Orthorhombic Pt3Si3BC from first principles

This crystal was derived from Pt3Ga3BC (Amm2; itself made from Pt3B by substitution) by replacing Ga by In, then replacing In by Si.

The geometry is from PBE (VASP, 520 eV cutoff) under symmetry constraints.

Computing times, on virtual CPUs of a shared server
Method | k-points | One run
PBE (VASP) | 11×6×6 | 3.3 min on 1 CPU
One run is the wall time to compute the 8-atom cell from scratch, at fixed geometry with those k-points, plus any analysis of its bands, orbitals and charges, which differs between methods.

An atom moved by 1.2 Å as the cell relaxed, so its bonds may not be those that it was built with. A machine-learned potential finds that this structure, once disturbed, distorts and gains at least 262 meV per atom. The density of states is a broadened average over interpolated bands, and can be 20% or more from the value at the Fermi level itself. In a related crystal, the density of states at E_F still moved on a denser k-mesh. The formation energy's elemental references include diamond-cubic C.

data_Pt3Si3BC
_symmetry_space_group_name_H-M 'Amm2'
_symmetry_Int_Tables_number 38
_cell_length_a 2.733
_cell_length_b 6.786
_cell_length_c 15.79
_cell_angle_alpha 90
_cell_angle_beta 90
_cell_angle_gamma 90
loop_
_atom_site_label
_atom_site_fract_x
_atom_site_fract_y
_atom_site_fract_z
B1 0.5 0 0.1575
C1 0 0 0.7338
Si1 0 0.2807 0.4329
Si2 0.5 0 0.8264
Pt1 0 0 0.0515
Pt2 0.5 0.2874 0.1825

Method | Formation energy (eV/atom) | Volume per atom (Å³) | Density of states at E_F (states/eV per atom)
PBE | 0.434 | 18.30 | 0.45

It has no band gap in PBE, and the states at the Fermi level are mainly Pt d and Si p. The machine-learned potential MACE-MPA-0 has no result, as it relaxes the crystal to another structure.

In PBE it is unstable against its elements.